Monoclinic BaPbHgO2Cl2 from first principles

This crystal was built from BaPbHgO2Br2 (Cm) by replacing Br by Cl.

Method
We optimised the atoms and lattice with plane-wave r2SCAN in our DFT code, keeping the symmetry. We then ran G0W0@r2SCAN (VASP) on the result. For comparison we relaxed it with PBEsol (our DFT code).

Computing times, on virtual CPUs of a shared AMD EPYC server
Method | k-points | One run
r2SCAN (our DFT code) | 7×7×4 | 1.8 min on 1 CPU
PBEsol (our DFT code) | 7×7×4 | 66 s on 1 CPU
TPSS (VASP) | 7×7×4 | not given
HLE17 (VASP) | 7×7×4 | not given
HSE06 (our DFT code) | 5×5×3 | 68 s on 2 CPUs
DD-r2SCANH (our DFT code) | 4×4×2 | 87 s on 1 CPU
G0W0@r2SCAN (VASP) | 4×4×2 | not given
One run is the wall time to compute the 7-atom cell from scratch, at fixed geometry with those k-points, plus any analysis of its bands, orbitals and charges, which differs between methods. One run of DD-r2SCANH (our DFT code) leaves out the run for its permittivity. Semilocal runs correct the energies, forces and stresses of HSE06 (our DFT code) for a coarse k-mesh, and a single run's time leaves them out.

The G0W0@r2SCAN gap is rough, as its basis and k-mesh aren't fully converged. Spin-orbit coupling is left out of the properties listed below, though the crystal holds Hg and Pb.

Structure
data_BaPbHgO2Cl2
_symmetry_space_group_name_H-M 'Cm'
_symmetry_Int_Tables_number 8
_cell_length_a 11.82
_cell_length_b 4.075
_cell_length_c 8.026
_cell_angle_alpha 90
_cell_angle_beta 121.2
_cell_angle_gamma 90
loop_
_atom_site_label
_atom_site_fract_x
_atom_site_fract_y
_atom_site_fract_z
O1 0.3682 0 0.7947
O2 0.9903 0 0.6608
Cl1 0.6008 0 0.3747
Cl2 0.7405 0 0.0652
Ba1 0.0051 0 0.013
Hg1 0.179 0 0.726
Pb1 0.3759 0 0.5163

Properties
Property | r2SCAN | G0W0@r2SCAN | PBEsol
Band gap (eV) | 3.22 | 4.28 | 2.77
Formation energy (eV/atom) | −1.769 | n/a | −1.602
Volume per atom (Å³) | 23.62 | n/a | 22.77
Mean static permittivity | n/a | n/a | 16.8
Bulk modulus (GPa) | 36 | n/a | 37
Harmonic-mean electron mass (m_e) | 0.875 | n/a | 0.804

In r2SCAN the gap is indirect; the valence edge is mainly O p.

Stability
At 0 K, PBEsol finds no imaginary vibration at the zone centre.